Relaxed structures: MgCd2Te3

In MgCd2Te3, a fraction x of the Mg atoms was replaced by Zn. Every composition used one cell of 12 atoms with 2 of these sites, and the atoms and the lattice relaxed.

MgCd2Te3 (Cm), relaxed in PBEsol (VASP):
{"group": "Cm", "cell": {"a": 7.928, "b": 13.73, "c": 4.584, "beta": 125.32}, "sites": [["Cd", "4b", 0.4996, 0.3335, 0.9996], ["Mg", "2a", 0.0016, 0.5, 0.0017], ["Te", "2a", 0.2459, 0.5, 0.7459], ["Te", "4b", 0.2517, 0.1653, 0.7516]]}
